Relaxed structures: PtAg

In PtAg, every Pt atom was replaced by Cu, Pd or Au. Each began in the structure of PtAg, and the atoms and the lattice relaxed within its symmetry.

PtAg (P-6m2), relaxed in r2SCAN (VASP):
{"group": "P-6m2", "cell": {"a": 2.788, "c": 4.785}, "sites": [["Ag", "1b", 0, 0, 0.5], ["Pt", "1e", "2/3", "1/3", 0]]}

PtAg (P-6m2), relaxed in LDA (GPAW):
{"group": "P-6m2", "cell": {"a": 2.74, "c": 4.686}, "sites": [["Ag", "1b", 0, 0, 0.5], ["Pt", "1e", "2/3", "1/3", 0]]}

PtAg (P-6m2), relaxed in vdW-DF3-opt1 (Quantum ESPRESSO):
{"group": "P-6m2", "cell": {"a": 2.781, "c": 4.751}, "sites": [["Ag", "1b", 0, 0, 0.5], ["Pt", "1e", "2/3", "1/3", 0]]}

PtAg (P-6m2), relaxed in TPSS (VASP):
{"group": "P-6m2", "cell": {"a": 2.79, "c": 4.753}, "sites": [["Ag", "1b", 0, 0, 0.5], ["Pt", "1e", "2/3", "1/3", 0]]}

CuAg (P-6m2), relaxed in PBEsol (VASP):
{"group": "P-6m2", "cell": {"a": 2.75, "c": 4.343}, "sites": [["Ag", "1b", 0, 0, 0.5], ["Cu", "1e", "2/3", "1/3", 0]]}

CuAg (P-6m2), relaxed in LDA (GPAW):
{"group": "P-6m2", "cell": {"a": 2.719, "c": 4.284}, "sites": [["Ag", "1b", 0, 0, 0.5], ["Cu", "1e", "2/3", "1/3", 0]]}

CuAg (P-6m2), relaxed in vdW-DF3-opt1 (Quantum ESPRESSO):
{"group": "P-6m2", "cell": {"a": 2.761, "c": 4.351}, "sites": [["Ag", "1b", 0, 0, 0.5], ["Cu", "1e", "2/3", "1/3", 0]]}

CuAg (P-6m2), relaxed in TPSS (VASP):
{"group": "P-6m2", "cell": {"a": 2.766, "c": 4.375}, "sites": [["Ag", "1b", 0, 0, 0.5], ["Cu", "1e", "2/3", "1/3", 0]]}

PdAg (P-6m2), relaxed in vdW-DF3-opt1 (Quantum ESPRESSO):
{"group": "P-6m2", "cell": {"a": 2.8, "c": 4.643}, "sites": [["Ag", "1b", 0, 0, 0.5], ["Pd", "1e", "2/3", "1/3", 0]]}

PdAg (P-6m2), relaxed in TPSS (VASP):
{"group": "P-6m2", "cell": {"a": 2.808, "c": 4.649}, "sites": [["Ag", "1b", 0, 0, 0.5], ["Pd", "1e", "2/3", "1/3", 0]]}

AuAg (P-6m2), relaxed in r2SCAN (VASP):
{"group": "P-6m2", "cell": {"a": 2.905, "c": 4.781}, "sites": [["Ag", "1b", 0, 0, 0.5], ["Au", "1e", "2/3", "1/3", 0]]}

AuAg (P-6m2), relaxed in vdW-DF3-opt1 (Quantum ESPRESSO):
{"group": "P-6m2", "cell": {"a": 2.885, "c": 4.756}, "sites": [["Ag", "1b", 0, 0, 0.5], ["Au", "1e", "2/3", "1/3", 0]]}

AuAg (P-6m2), relaxed in TPSS (VASP):
{"group": "P-6m2", "cell": {"a": 2.896, "c": 4.761}, "sites": [["Ag", "1b", 0, 0, 0.5], ["Au", "1e", "2/3", "1/3", 0]]}

CuAg (P-6m2), held on the lattice of PtAg, relaxed in r2SCAN (VASP):
{"group": "P-6m2", "cell": {"a": 2.788, "c": 4.785}, "sites": [["Ag", "1b", 0, 0, 0.5], ["Cu", "1e", "2/3", "1/3", 0]]}

CuAg (P-6m2), held on the lattice of PtAg, relaxed in PBEsol (VASP):
{"group": "P-6m2", "cell": {"a": 2.766, "c": 4.723}, "sites": [["Ag", "1b", 0, 0, 0.5], ["Cu", "1e", "2/3", "1/3", 0]]}

CuAg (P-6m2), held on the lattice of PtAg, relaxed in LDA (GPAW):
{"group": "P-6m2", "cell": {"a": 2.74, "c": 4.686}, "sites": [["Ag", "1b", 0, 0, 0.5], ["Cu", "1e", "2/3", "1/3", 0]]}

CuAg (P-6m2), held on the lattice of PtAg, relaxed in vdW-DF3-opt1 (Quantum ESPRESSO):
{"group": "P-6m2", "cell": {"a": 2.781, "c": 4.751}, "sites": [["Ag", "1b", 0, 0, 0.5], ["Cu", "1e", "2/3", "1/3", 0]]}

CuAg (P-6m2), held on the lattice of PtAg, relaxed in TPSS (VASP):
{"group": "P-6m2", "cell": {"a": 2.79, "c": 4.753}, "sites": [["Ag", "1b", 0, 0, 0.5], ["Cu", "1e", "2/3", "1/3", 0]]}
